Crystal record: Mg2HgZnO4 (Imm2)

This crystal was modelled from Mg2CdZnO4 (P4mm; itself made from Mg3ZnO4 by substitution) by replacing Cd by Hg, then rearranging the Mg and Zn atoms into a pattern of space group Imm2.

We optimised the atoms and lattice with plane-wave PBE in VASP, keeping the symmetry. For comparison we relaxed it with the machine-learned potential MACE-MPA-0.

Computing times, on virtual CPUs of a shared server
Method | k-points | One run
PBE (VASP) | 8×8×8 | 3.5 min on 6 CPUs
MACE-MPA-0 | n/a | under 1 s on 1 CPU
One run is the wall time to compute the 16-atom cell from scratch, at fixed geometry with those k-points, plus any analysis of its bands, orbitals and charges, which differs between methods.

The density of states is a broadened average over interpolated bands, and can be 20% or more from the value at the Fermi level itself.

data_Mg2HgZnO4
_symmetry_space_group_name_H-M 'Imm2'
_symmetry_Int_Tables_number 44
_cell_length_a 4.213
_cell_length_b 4.219
_cell_length_c 21.289
_cell_angle_alpha 90
_cell_angle_beta 90
_cell_angle_gamma 90
loop_
_atom_site_label
_atom_site_fract_x
_atom_site_fract_y
_atom_site_fract_z
O1 0 0 0.3449
O2 0 0 0.8457
O3 0 0.5 0.0078
O4 0.5 0 0.0046
O5 0 0 0.1174
O6 0 0 0.6155
O7 0 0.5 0.2288
O8 0.5 0 0.2319
Mg1 0 0.5 0.1341
Zn1 0.5 0 0.1378
Mg2 0 0 0.2491
Zn2 0 0 0.7513
Mg3 0 0 0.0229
Mg4 0 0 0.5217
Hg1 0 0.5 0.3935
Hg2 0.5 0 0.393

Property | PBE | MACE-MPA-0
Formation energy (eV/atom) | −1.618 | −1.750
Volume per atom (Å³) | 11.83 | 11.87
Bulk modulus (GPa) | n/a | 122
Density of states within 0.4 eV of E_F (states/eV per atom) | 0.06 | n/a

It has no band gap in PBE, and the states at the Fermi level are mainly O p.

At 0 K, MACE-MPA-0 finds no imaginary vibration in a supercell of 64 atoms.